Crystal record: ZnY2ScN (P4/mmm)

This crystal was modelled from MgY2ScN (P4/mmm) by replacing Mg by Zn.

How was it computed?
The geometry is from r2SCAN (our DFT code, 500 eV cutoff) under symmetry constraints. Values from PBEsol (our DFT code) follow a separate relaxation.

Computing times, on virtual CPUs of a shared AMD EPYC server
Method | k-points | One run
r2SCAN (our DFT code) | 8×8×9 | 32 s on 1 CPU
PBEsol (our DFT code) | 8×8×9 | 22 s on 1 CPU
r2SCAN+D3(BJ)-ATM (our DFT code) | 8×8×9 | 48 s on 1 CPU
HSE06 (our DFT code) | 7×7×7 | 32 s on 4 CPUs
sX-LDA (VASP) | 6×6×8 | not given
One run is the wall time to compute the 5-atom cell from scratch, at fixed geometry with those k-points, plus any analysis of its bands, orbitals and charges, which differs between methods. sX-LDA (VASP) takes its exact exchange from every second k-point along each axis.

A machine-learned potential finds that this structure, once disturbed, distorts and gains at least 25 meV per atom. The plasma energy is the unscreened one, from the bands' slopes on the Fermi surface, which was sampled on a fine grid of its own, and not on the k-mesh. It is not the plasmon's energy, which is shifted by transitions between bands. Among metals that have been measured, Drude fits to optical data mostly come within 10% of such values for simple and noble metals. They are up to about 40% lower for transition metals and their compounds, and lower still for strongly correlated ones. The mean over directions is a root mean square. The product ρλ of resistivity and mean free path follows from the Fermi surface alone, which was sampled on a fine grid of its own, and not on the k-mesh. It assumes one mean free path λ for all electrons, and gives neither ρ nor λ by itself. The smaller it is, the less resistivity a thin film's or wire's surfaces add. As a guide to real films it is rough: among metals that have been measured, fits to resistivity against thickness match it for some, and are larger for most, at times tenfold. The mean over directions is a harmonic one, and can be far from the value in any one direction: here the values in the basal plane and along c differ by a factor of up to 1.5.

Where are the atoms?
The crystal is tetragonal (P4/mmm). Its primitive cell in fractional coordinates:
a, b, c = 4.796, 4.796, 4.361 Å; α, β, γ = 90°, 90°, 90°
N 0 0 0.5
Zn 0.5 0.5 0
Sc 0 0 0
Y 0 0.5 0.5
Y 0.5 0 0.5

What is known of its stability?
At 0 K, PBEsol finds no imaginary vibration at the zone centre, though the machine-learned potential PET-OMAD-S finds it unstable, with imaginary vibration in a supercell of 80 atoms (down to 62i cm⁻¹).

What does the calculation predict?
Property | Method and value
Formation energy (eV/atom) | r2SCAN gives −0.994, PBEsol gives −0.923
Volume per atom (Å³) | r2SCAN gives 20.06, PBEsol gives 19.48
Drude plasma energy (mean over directions), in eV | r2SCAN gives 2.12, PBEsol gives 2.67
Resistivity times mean free path, ρλ (mean over directions), in 10⁻¹⁶ Ω m² | r2SCAN gives 25.0, PBEsol gives 16.9

It has no band gap in r2SCAN, and the states at the Fermi level are mainly Y d and Sc d. It has none in HSE06 or sX-LDA either.